Relaxed structures: In5PAs3Sb

In In5PAs3Sb, every In atom was replaced by Al or Ga. Each began in the structure of In5PAs3Sb, and the atoms and the lattice relaxed within its symmetry.

In5PAs3Sb (Cm), relaxed in PBE+D3(BJ) (CP2K):
{"group": "Cm", "cell": {"a": 14.47, "b": 4.371, "c": 10.696, "beta": 119.58}, "sites": [["As", "2a", 0.0959, 0.5, 0.3929], ["As", "2a", 0.2046, 0, 0.8051], ["As", "2a", 0.295, 0.5, 0.1892], ["In", "2a", 0.112, 0.5, 0.6513], ["In", "2a", 0.1919, 0, 0.0457], ["In", "2a", 0.2923, 0.5, 0.4349], ["In", "2a", 0.4072, 0, 0.8722], ["In", "2a", 0.4968, 0.5, 0.2455], ["P", "2a", 0.0011, 0, 0.0074], ["Sb", "2a", 0.4031, 0, 0.6057]]}

Al5PAs3Sb (Cm), relaxed in r2SCAN (VASP):
{"group": "Cm", "cell": {"a": 13.433, "b": 4.057, "c": 9.935, "beta": 119.52}, "sites": [["Al", "2a", 0.1134, 0.5, 0.652], ["Al", "2a", 0.1924, 0, 0.0454], ["Al", "2a", 0.29, 0.5, 0.4319], ["Al", "2a", 0.4076, 0, 0.8746], ["Al", "2a", 0.4967, 0.5, 0.2454], ["As", "2a", 0.095, 0.5, 0.3927], ["As", "2a", 0.2052, 0, 0.8054], ["As", "2a", 0.2948, 0.5, 0.1883], ["P", "2a", 0.0022, 0, 0.0091], ["Sb", "2a", 0.4028, 0, 0.6052]]}

Al5PAs3Sb (Cm), relaxed in PBE+D3(BJ) (CP2K):
{"group": "Cm", "cell": {"a": 13.417, "b": 4.054, "c": 9.922, "beta": 119.55}, "sites": [["Al", "2a", 0.1133, 0.5, 0.6518], ["Al", "2a", 0.1918, 0, 0.0455], ["Al", "2a", 0.2907, 0.5, 0.4328], ["Al", "2a", 0.4079, 0, 0.8749], ["Al", "2a", 0.4966, 0.5, 0.2446], ["As", "2a", 0.0949, 0.5, 0.3921], ["As", "2a", 0.2051, 0, 0.8055], ["As", "2a", 0.2947, 0.5, 0.1882], ["P", "2a", 0.0019, 0, 0.0085], ["Sb", "2a", 0.4031, 0, 0.606]]}

Ga5PAs3Sb (Cm), relaxed in PBE+D3(BJ) (CP2K):
{"group": "Cm", "cell": {"a": 13.447, "b": 4.064, "c": 9.945, "beta": 119.53}, "sites": [["As", "2a", 0.0967, 0.5, 0.3933], ["As", "2a", 0.2042, 0, 0.8047], ["As", "2a", 0.2955, 0.5, 0.1887], ["Ga", "2a", 0.111, 0.5, 0.6508], ["Ga", "2a", 0.1916, 0, 0.0456], ["Ga", "2a", 0.2924, 0.5, 0.4336], ["Ga", "2a", 0.4072, 0, 0.8742], ["Ga", "2a", 0.498, 0.5, 0.2455], ["P", "2a", 0.0016, 0, 0.0083], ["Sb", "2a", 0.402, 0, 0.6054]]}

Ga5PAs3Sb (Cm), held on the lattice of In5PAs3Sb, relaxed in r2SCAN (VASP):
{"group": "Cm", "cell": {"a": 14.434, "b": 4.358, "c": 10.667, "beta": 119.55}, "sites": [["As", "2a", 0.0979, 0.5, 0.3938], ["As", "2a", 0.2046, 0, 0.8056], ["As", "2a", 0.2954, 0.5, 0.1919], ["Ga", "2a", 0.1107, 0.5, 0.6518], ["Ga", "2a", 0.1932, 0, 0.0482], ["Ga", "2a", 0.2915, 0.5, 0.4345], ["Ga", "2a", 0.4055, 0, 0.8706], ["Ga", "2a", 0.499, 0.5, 0.2442], ["P", "2a", 0.0015, 0, 0.008], ["Sb", "2a", 0.4007, 0, 0.6013]]}

Ga5PAs3Sb (Cm), held on the lattice of In5PAs3Sb, relaxed in PBEsol (VASP):
{"group": "Cm", "cell": {"a": 14.372, "b": 4.341, "c": 10.62, "beta": 119.53}, "sites": [["As", "2a", 0.0976, 0.5, 0.3936], ["As", "2a", 0.2044, 0, 0.8056], ["As", "2a", 0.2955, 0.5, 0.192], ["Ga", "2a", 0.1108, 0.5, 0.6516], ["Ga", "2a", 0.1932, 0, 0.0484], ["Ga", "2a", 0.2916, 0.5, 0.4349], ["Ga", "2a", 0.4058, 0, 0.8708], ["Ga", "2a", 0.4987, 0.5, 0.2437], ["P", "2a", 0.0015, 0, 0.0077], ["Sb", "2a", 0.4009, 0, 0.6017]]}

Ga5PAs3Sb (Cm), held on the lattice of In5PAs3Sb, relaxed in PBE+D3(BJ) (CP2K):
{"group": "Cm", "cell": {"a": 14.469, "b": 4.374, "c": 10.697, "beta": 119.66}, "sites": [["As", "2a", 0.0977, 0.5, 0.393], ["As", "2a", 0.2041, 0, 0.8053], ["As", "2a", 0.2957, 0.5, 0.1924], ["Ga", "2a", 0.1107, 0.5, 0.6505], ["Ga", "2a", 0.1929, 0, 0.0494], ["Ga", "2a", 0.2924, 0.5, 0.4361], ["Ga", "2a", 0.4053, 0, 0.8701], ["Ga", "2a", 0.4987, 0.5, 0.2435], ["P", "2a", 0.0012, 0, 0.0072], ["Sb", "2a", 0.4014, 0, 0.6023]]}
